Crystal record: SrTi2Bi2O (P4/mmm)

This crystal was modelled from BaTi2Bi2O (P4/mmm) by replacing Ba by Sr.

Structure relaxed by PBEsol in a DFT program. Relaxed separately: the machine-learned potential MACE-MPA-0 and r2SCAN+rVV10.

Computing times, on virtual CPUs of a shared Intel Xeon (Granite Rapids) server
Method | k-points | One run
PBEsol | 9×9×4 | 22 s on 1 CPU
r2SCAN+rVV10 | 9×9×4 | 46 s on 1 CPU
MACE-MPA-0 | n/a | under 1 s on 1 CPU
One run is the wall time to compute the 6-atom cell from scratch, at fixed geometry with those k-points, plus any analysis of its bands, orbitals and charges, which differs between methods.

The density of states is a broadened average over interpolated bands, and can be 20% or more from the value at the Fermi level itself.

The crystal is tetragonal (P4/mmm). Its primitive cell in fractional coordinates:
a, b, c = 4.029, 4.029, 8.271 Å; α, β, γ = 90°, 90°, 90°
O 0.5 0.5 0
Ti 0 0.5 0
Ti 0.5 0 0
Sr 0.5 0.5 0.5
Bi 0 0 0.2593
Bi 0 0 0.7407

Property | PBEsol | MACE-MPA-0 | r2SCAN+rVV10
Formation energy (eV/atom) | −1.266 | −1.253 | −1.377
Volume per atom (Å³) | 22.37 | 23.21 | 22.69
Bulk modulus (GPa) | 73 | 66 | n/a
Density of states at E_F (states/eV per atom) | 0.59 | n/a | 0.60
Shear modulus (GPa) | 16 | 35 | n/a
Highest phonon at Γ (cm⁻¹) | 537 | 433 | n/a

It has no band gap in PBEsol.

At 0 K, PBEsol finds no imaginary vibration at the zone centre.